Relaxed structures: Y2Sc4InN7

One point defect at a time was put into Y2Sc4InN7: N vacancy (next to 5 Sc and 1 Y); Sc vacancy (site 1 of 2). The perfect cell has 42 atoms. Its lattice was held, and the atoms relaxed.

Y2Sc4InN7 (C2/m), relaxed in r2SCAN:
{"group": "C2/m", "cell": {"a": 14.314, "b": 3.291, "c": 8.016, "beta": 111.76}, "sites": [["In", "2d", 0, 0.5, 0.5], ["N", "2b", 0, 0.5, 0], ["N", "4i", 0.0788, 0, 0.7208], ["N", "4i", 0.1505, 0.5, 0.4406], ["N", "4i", 0.2175, 0, 0.1389], ["Sc", "4i", 0.1471, 0.5, 0.9277], ["Sc", "4i", 0.2136, 0, 0.6445], ["Y", "4i", 0.072, 0, 0.2179]]}

Y2Sc4InN7 (C2/m), relaxed in PBEsol:
{"group": "C2/m", "cell": {"a": 14.222, "b": 3.271, "c": 7.955, "beta": 111.72}, "sites": [["In", "2d", 0, 0.5, 0.5], ["N", "2b", 0, 0.5, 0], ["N", "4i", 0.0796, 0, 0.7227], ["N", "4i", 0.151, 0.5, 0.4403], ["N", "4i", 0.2173, 0, 0.1394], ["Sc", "4i", 0.1469, 0.5, 0.9282], ["Sc", "4i", 0.2143, 0, 0.6455], ["Y", "4i", 0.0718, 0, 0.2186]]}

Y2Sc4InN7 (C2/m), relaxed in r2SCAN+rVV10:
{"group": "C2/m", "cell": {"a": 14.282, "b": 3.284, "c": 7.997, "beta": 111.76}, "sites": [["In", "2d", 0, 0.5, 0.5], ["N", "2b", 0, 0.5, 0], ["N", "4i", 0.0788, 0, 0.7209], ["N", "4i", 0.1505, 0.5, 0.4408], ["N", "4i", 0.2174, 0, 0.139], ["Sc", "4i", 0.147, 0.5, 0.9278], ["Sc", "4i", 0.2137, 0, 0.6448], ["Y", "4i", 0.072, 0, 0.2182]]}

A neutral N vacancy (next to 5 Sc and 1 Y) in Y2Sc4InN7 (C2/m), 42-atom cell, relaxed in r2SCAN:
41
Lattice="-2.9927 0 7.4364 7.1568 -4.9369 0.0198 7.1568 4.9369 0.0198" pbc="T T T"
N 7.092 3.291 0.033
Sc 4.823 -3.311 0.54
Sc 4.823 0.02 0.54
Sc 4.934 3.291 0.529
N 2.695 -0.008 1.039
N 9.851 1.654 1.059
Y 0.391 0.01 1.628
Y 7.548 1.636 1.647
Y 7.485 -1.646 1.661
N 5.212 -1.646 2.105
N 12.338 -0.006 2.114
N 5.182 1.652 2.094
Sc 3.033 -1.646 2.647
Sc 10.2 0.079 2.744
Sc 3.043 1.567 2.724
N 7.998 -3.293 3.302
N 7.998 0.001 3.302
N 7.991 3.291 3.31
In 5.668 -3.29 3.731
In 5.668 -0.001 3.731
In 5.642 3.291 3.719
N 3.33 -3.292 4.173
N 3.33 0.001 4.173
N 3.328 3.291 4.154
Sc 8.291 -1.646 4.827
Sc 1.137 -0.025 4.797
Sc 8.294 1.67 4.817
N 6.131 -1.646 5.386
N -1.035 0 5.363
N 6.121 1.646 5.383
Y 3.774 1.648 5.841
Y 3.794 -1.646 5.85
Y 10.931 -0.002 5.861
N 1.463 -1.646 6.41
N 1.462 1.65 6.435
N 8.619 -0.004 6.455
Sc 6.459 -3.372 6.842
Sc 6.459 0.08 6.842
Sc 6.502 3.291 6.936
N 4.192 -3.288 7.453
N 4.192 -0.003 7.453

A neutral N vacancy (next to 5 Sc and 1 Y) in Y2Sc4InN7 (C2/m), 42-atom cell, relaxed in PBEsol:
41
Lattice="-2.9688 0 7.3802 7.1112 -4.9059 0.0243 7.1112 4.9059 0.0243" pbc="T T T"
N 7.046 3.271 0.037
Sc 4.797 -3.289 0.535
Sc 4.797 0.018 0.535
Sc 4.907 3.271 0.525
N 2.675 -0.008 1.035
N 9.786 1.643 1.06
Y 0.386 0.01 1.62
Y 7.497 1.626 1.644
Y 7.434 -1.635 1.661
N 5.178 -1.635 2.078
N 12.256 -0.007 2.093
N 5.144 1.642 2.069
Sc 3.007 -1.635 2.625
Sc 10.13 0.082 2.726
Sc 3.019 1.553 2.702
N 7.958 -3.272 3.282
N 7.958 0.001 3.282
N 7.952 3.271 3.291
In 5.634 -3.271 3.708
In 5.634 0 3.708
In 5.609 3.271 3.696
N 3.303 -3.272 4.145
N 3.303 0.001 4.145
N 3.299 3.271 4.122
Sc 8.25 -1.635 4.804
Sc 1.14 -0.025 4.769
Sc 8.251 1.66 4.793
N -1.021 0 5.336
N 6.1 -1.635 5.366
N 6.09 1.635 5.36
Y 3.778 -1.635 5.808
Y 10.869 -0.003 5.822
Y 3.758 1.638 5.798
N 1.46 -1.635 6.363
N 8.57 -0.005 6.411
N 1.459 1.64 6.387
Sc 6.419 -3.352 6.799
Sc 6.419 0.081 6.799
Sc 6.46 3.271 6.894
N 4.169 -3.267 7.401
N 4.169 -0.003 7.401

A neutral N vacancy (next to 5 Sc and 1 Y) in Y2Sc4InN7 (C2/m), 42-atom cell, relaxed in r2SCAN+rVV10:
41
Lattice="-2.986 0 7.4188 7.1409 -4.9257 0.0199 7.1409 4.9257 0.0199" pbc="T T T"
N 7.08 3.284 0.032
Sc 4.816 -3.302 0.538
Sc 4.816 0.018 0.538
Sc 4.921 3.284 0.528
N 2.687 -0.007 1.037
N 9.828 1.649 1.057
Y 0.389 0.009 1.626
Y 7.53 1.632 1.646
Y 7.471 -1.642 1.659
N 5.201 -1.642 2.099
N 12.311 -0.007 2.108
N 5.17 1.649 2.088
Sc 3.025 -1.642 2.64
Sc 10.176 0.078 2.734
Sc 3.035 1.564 2.714
N 7.98 -3.285 3.296
N 7.98 0.001 3.296
N 7.974 3.284 3.303
In 5.655 -3.283 3.723
In 5.655 -0.001 3.723
In 5.631 3.284 3.711
N 3.32 3.284 4.142
N 3.323 -3.284 4.162
N 3.323 0.001 4.162
Sc 8.274 -1.642 4.818
Sc 1.135 -0.024 4.788
Sc 8.276 1.666 4.808
N 6.117 -1.642 5.375
N -1.033 0 5.35
N 6.108 1.642 5.37
Y 3.786 -1.642 5.834
Y 10.908 -0.002 5.845
Y 3.767 1.644 5.825
N 1.461 -1.642 6.396
N 8.601 -0.005 6.439
N 1.46 1.646 6.419
Sc 6.443 -3.363 6.829
Sc 6.443 0.079 6.829
Sc 6.483 3.284 6.92
N 4.182 -3.281 7.436
N 4.182 -0.003 7.436

A neutral Sc vacancy (site 1 of 2) in Y2Sc4InN7 (C2/m), 42-atom cell, spin-polarized, relaxed in r2SCAN:
41
Lattice="-2.9927 0 7.4364 7.1568 -4.9369 0.0198 7.1568 4.9369 0.0198" pbc="T T T"
N 7.178 0 0.061
Sc 4.82 -3.313 0.594
Sc 4.833 0 0.56
Sc 4.82 3.313 0.594
N 9.836 -1.772 0.93
N 9.836 1.772 0.93
N 2.706 0 1.019
Y 0.424 0 1.599
Y 7.606 -1.632 1.684
Y 7.606 1.632 1.684
N 5.191 -1.661 2.081
N 12.481 0 2.079
N 5.191 1.661 2.081
Sc 3.045 -1.693 2.657
Sc 3.045 1.693 2.657
N 8.015 -3.281 3.296
N 8.015 3.281 3.296
N 7.797 0 3.409
In 5.608 -3.315 3.697
In 5.608 3.315 3.697
In 5.598 0 3.755
N 3.343 0 4.168
N 3.327 -3.163 4.269
N 3.327 3.163 4.269
Sc 8.287 -1.645 4.825
Sc 1.138 0 4.795
Sc 8.287 1.645 4.825
N -1.047 0 5.3
N 6.121 -1.651 5.383
N 6.121 1.651 5.383
Y 10.913 0 5.77
Y 3.791 -1.636 5.874
Y 3.791 1.636 5.874
N 1.473 -1.609 6.402
N 8.623 0 6.445
N 1.473 1.609 6.402
Sc 6.483 -3.293 6.9
Sc 6.483 3.293 6.9
Sc 6.523 0 6.993
N 4.17 -3.296 7.455
N 4.17 3.296 7.455

A neutral Sc vacancy (site 1 of 2) in Y2Sc4InN7 (C2/m), 42-atom cell, spin-polarized, relaxed in PBEsol (doubtful):
41
Lattice="-2.9688 0 7.3802 7.1112 -4.9059 0.0243 7.1112 4.9059 0.0243" pbc="T T T"
N 7.13 0 0.076
Sc 4.8 -3.301 0.595
Sc 4.816 0 0.56
Sc 4.8 3.301 0.595
N 9.769 -1.769 0.934
N 9.769 1.769 0.934
N 2.694 0 1.02
Y 0.416 0 1.596
Y 7.559 -1.615 1.69
Y 7.559 1.615 1.69
N 5.152 -1.653 2.043
N 12.396 0 2.048
N 5.152 1.653 2.043
Sc 3.029 -1.685 2.635
Sc 3.029 1.685 2.635
N 7.973 -3.265 3.277
N 7.973 3.265 3.277
N 7.75 0 3.372
In 5.558 -3.297 3.662
In 5.589 0 3.74
In 5.558 3.297 3.662
N 3.316 0 4.144
N 3.293 -3.137 4.243
N 3.293 3.137 4.243
Sc 8.248 -1.627 4.795
Sc 1.138 0 4.773
Sc 8.248 1.627 4.795
N -1.033 0 5.273
N 6.089 -1.647 5.381
N 6.089 1.647 5.381
Y 10.852 0 5.715
Y 3.778 -1.625 5.829
Y 3.778 1.625 5.829
N 1.469 -1.595 6.35
N 8.573 0 6.391
N 1.469 1.595 6.35
Sc 6.44 -3.27 6.856
Sc 6.478 0 6.948
Sc 6.44 3.27 6.856
N 4.145 -3.281 7.402
N 4.145 3.281 7.402

A neutral Sc vacancy (site 1 of 2) in Y2Sc4InN7 (C2/m), 42-atom cell, spin-polarized, relaxed in r2SCAN+rVV10:
41
Lattice="-2.986 0 7.4188 7.1409 -4.9257 0.0199 7.1409 4.9257 0.0199" pbc="T T T"
N 7.161 0 0.06
Sc 4.815 -3.311 0.595
Sc 4.828 0 0.558
Sc 4.815 3.311 0.595
N 9.812 -1.767 0.933
N 9.812 1.767 0.933
N 2.702 0 1.016
Y 0.419 0 1.598
Y 7.59 -1.628 1.683
Y 7.59 1.628 1.683
N 5.183 -1.653 2.077
N 12.448 0 2.074
N 5.183 1.653 2.077
Sc 3.036 -1.688 2.646
Sc 3.036 1.688 2.646
N 7.996 -3.276 3.29
N 7.996 3.276 3.29
N 7.787 0 3.403
In 5.593 -3.31 3.684
In 5.585 0 3.746
In 5.593 3.31 3.684
N 3.332 0 4.157
N 3.315 -3.159 4.254
N 3.315 3.159 4.254
Sc 8.272 -1.643 4.818
Sc 1.137 0 4.785
Sc 8.272 1.643 4.818
N -1.045 0 5.293
N 6.107 -1.645 5.368
N 6.107 1.645 5.368
Y 10.89 0 5.753
Y 3.784 -1.632 5.856
Y 3.784 1.632 5.856
N 1.471 -1.607 6.386
N 8.606 0 6.432
N 1.471 1.607 6.386
Sc 6.465 -3.289 6.885
Sc 6.465 3.289 6.885
Sc 6.505 0 6.98
N 4.162 -3.288 7.436
N 4.162 3.288 7.436
